Computed properties of SrCo2ZrO6 (P4/mmm)

This crystal was modelled from BaCo2ZrO6 (P4/mmm; itself made from NdCoO3 by substitution) by replacing Ba by Sr.

How was it computed?
We optimised the atoms and lattice with plane-wave PBEsol in VASP, keeping the symmetry. We then ran PBE+U (GPAW; U = 3.3 eV on Co 3d) and r2SCAN (Quantum ESPRESSO) on the result. For comparison we relaxed it with the machine-learned potential SevenNet-0.

Computing times, on virtual CPUs of a shared server
Method | k-points | One run
PBEsol (VASP) | 9×9×5 | not given
PBE+U (GPAW) | 9×9×5 | 4 min on 2 CPUs
r2SCAN (Quantum ESPRESSO) | 9×9×5 | not given
SevenNet-0 | n/a | under 1 s on 1 CPU
One run is the wall time to compute the 10-atom cell from scratch, at fixed geometry with those k-points, plus any analysis of its bands, orbitals and charges, which differs between methods.

A machine-learned potential finds that this structure, once disturbed, distorts and gains at least 170 meV per atom. The density of states is a broadened average over interpolated bands, and can be 20% or more from the value at the Fermi level itself. The orbitals' densities at the program's own Fermi level add up to more than the PBEsol density of states. Two such values in three are over 10% too low, and some by half. The properties listed below are for a state with no moment on Co.

Where are the atoms?
Tetragonal, P4/mmm (No. 123), with a = 3.641 Å, c = 7.516 Å
O 1c (1/2, 1/2, 0), 4i (0, 1/2, 0.205), 1d (1/2, 1/2, 1/2)
Co 2h (1/2, 1/2, 0.250)
Zr 1a (0, 0, 0)
Sr 1b (0, 0, 1/2)

What does the calculation predict?
Property | Method and value
Band gap (eV) | PBEsol gives 0.00, PBE+U gives 1.00, r2SCAN gives 0.00
Formation energy (eV/atom) | PBEsol gives −2.012
Volume per atom (Å³) | PBEsol gives 9.97, SevenNet-0 gives 10.74
Bulk modulus (GPa) | SevenNet-0 gives 148
Density of states at E_F (states/eV per atom) | PBEsol gives 0.44, r2SCAN gives 0.13

It has no band gap in PBEsol, and the states at the Fermi level are mainly Co d.

What is known of its stability?
At 0 K, SevenNet-0 finds it unstable, with imaginary vibration at the zone centre (down to 219i cm⁻¹).